Relaxed structures: Hf2Zr3N5

The amount of C in Hf2Zr3N5 was varied, by putting it in place of one N atom (site 1 of 3) in cells of 30, 20 and 10 atoms. In each cell the atoms and the lattice relaxed.

Hf2Zr3N5 (C2/m), relaxed in PBE (VASP):
{"group": "C2/m", "cell": {"a": 10.763, "b": 3.224, "c": 7.925, "beta": 119.62}, "sites": [["Hf", "4i", 0.199, 0, 0.7981], ["N", "2c", 0, 0, 0.5], ["N", "4i", 0.1065, 0.5, 0.9018], ["N", "4i", 0.2037, 0, 0.2968], ["Zr", "2a", 0, 0, 0], ["Zr", "4i", 0.1014, 0.5, 0.3989]]}

Hf2Zr3N5 (C2/m), relaxed in r2SCAN+rVV10 (VASP):
{"group": "C2/m", "cell": {"a": 10.721, "b": 3.207, "c": 7.887, "beta": 119.66}, "sites": [["Hf", "4i", 0.1989, 0, 0.7978], ["N", "2c", 0, 0, 0.5], ["N", "4i", 0.1075, 0.5, 0.902], ["N", "4i", 0.2044, 0, 0.2962], ["Zr", "2a", 0, 0, 0], ["Zr", "4i", 0.1018, 0.5, 0.3985]]}

C substituting for N (site 1 of 3) in Hf2Zr3N5 (C2/m), 6.67% C, relaxed in PBE (VASP):
30
Lattice="-5.3829 -4.8528 0.0056 -5.3829 4.8528 0.0056 3.9219 0 -6.9048" pbc="T T T"
N -2.998 -3.227 -6.204
N -2.995 0 -6.228
N -2.998 3.227 -6.204
Hf -4.394 -1.612 -5.504
Hf 0.989 0 -5.509
Hf -4.394 1.612 -5.504
N -0.428 -1.62 -4.864
N -0.428 1.62 -4.864
N -5.814 0 -4.843
Zr -1.925 -3.229 -4.137
Zr -1.927 0 -4.134
Zr -1.925 3.229 -4.137
N -3.423 -1.619 -3.457
N -3.423 1.619 -3.457
N -8.797 0 -3.448
Zr -4.916 -3.243 -2.743
Zr -4.896 0 -2.747
Zr -4.916 3.243 -2.743
C -1.006 0 -2.054
N -6.413 -1.601 -2.037
N -6.413 1.601 -2.037
Hf -2.439 -1.6 -1.398
Hf -7.848 0 -1.388
Hf -2.439 1.6 -1.398
N -3.853 -3.239 -0.667
N -3.865 0 -0.664
N -3.853 3.239 -0.667
Zr -5.39 -1.625 -0.001
Zr -0.021 0 -0.005
Zr -5.39 1.625 -0.001

C substituting for N (site 1 of 3) in Hf2Zr3N5 (C2/m), 10% C, relaxed in PBE (VASP):
20
Lattice="-5.3924 1.6168 0.0025 0.0013 6.4715 -0.0017 -1.4673 -1.6164 -6.9028" pbc="T T T"
N -3.006 0.009 -6.221
N -3.005 3.23 -6.213
Hf -4.412 1.617 -5.508
Hf -4.399 4.855 -5.514
N -5.823 3.239 -4.861
N -5.823 6.468 -4.854
Zr -1.931 0.002 -4.132
Zr -1.928 3.233 -4.145
N -3.43 1.628 -3.465
N -3.423 4.845 -3.465
Zr -4.925 3.227 -2.747
Zr -4.914 6.482 -2.743
C -1.009 0.001 -2.056
N -1.029 3.235 -2.047
Hf -2.453 1.603 -1.402
Hf -2.442 4.866 -1.403
N -3.873 3.24 -0.664
N -3.87 6.466 -0.663
Zr -0.013 3.242 -0.003
Zr -0.018 6.467 -0.015

C substituting for N (site 1 of 3) in Hf2Zr3N5 (C2/m), 20% C, relaxed in PBE (VASP):
10
Lattice="0 -3.2471 0 -5.4021 1.6235 0.0026 -1.47 1.6235 -6.9223" pbc="T T T"
N -3.014 0 -6.225
Hf -4.415 1.624 -5.528
N -5.832 0 -4.873
Zr -1.922 0 -4.138
N -3.431 1.624 -3.493
Zr -4.927 0 -2.74
C -1.011 0 -2.062
Hf -2.449 -1.624 -1.414
N -3.89 0 -0.647
Zr -0.033 0 -0.018

C substituting for N (site 1 of 3) in Hf2Zr3N5 (C2/m), 20% C, relaxed in r2SCAN+rVV10 (VASP):
10
Lattice="0 -3.2318 0 -5.3815 1.6159 0.0023 -1.4648 1.6159 -6.8926" pbc="T T T"
N -3.009 0 -6.195
Hf -4.398 1.616 -5.504
N -5.805 0 -4.86
Zr -1.911 0 -4.117
N -3.42 1.616 -3.483
Zr -4.91 0 -2.727
C -1.013 0 -2.05
Hf -2.441 -1.616 -1.41
N -3.868 0 -0.638
Zr -0.035 0 -0.023
